Relaxed structures: PdCoSi4

The amount of Cu in PdCoSi4 was varied, by putting it in place of one Co atom in cells of 48 and 24 atoms. In each cell the atoms and the lattice relaxed.

Cu substituting for Co in PdCoSi4 (P4/mmm), 12.5% Cu, relaxed in PBE (VASP):
{"group": "I4/mmm", "cell": {"a": 10.915, "c": 11.701}, "sites": [["Co", "2b", 0, 0, 0.5], ["Co", "4c", 0, 0.5, 0], ["Co", "8h", 0.2495, 0.2495, 0], ["Cu", "2a", 0, 0, 0], ["Pd", "16n", 0, 0.2502, 0.2505], ["Si", "16m", 0.1252, 0.1252, 0.3874], ["Si", "16m", 0.1289, 0.1289, 0.1175], ["Si", "32o", 0.1241, 0.3751, 0.3867]]}

Cu substituting for Co in PdCoSi4 (P4/mmm), 25% Cu, relaxed in PBE (VASP):
{"group": "I4/mmm", "cell": {"a": 7.694, "c": 11.905}, "sites": [["Co", "2b", 0, 0, 0.5], ["Co", "4c", 0, 0.5, 0], ["Cu", "2a", 0, 0, 0], ["Pd", "8f", 0.25, 0.25, 0.25], ["Si", "16n", 0, 0.2478, 0.3873], ["Si", "16n", 0, 0.258, 0.117]]}
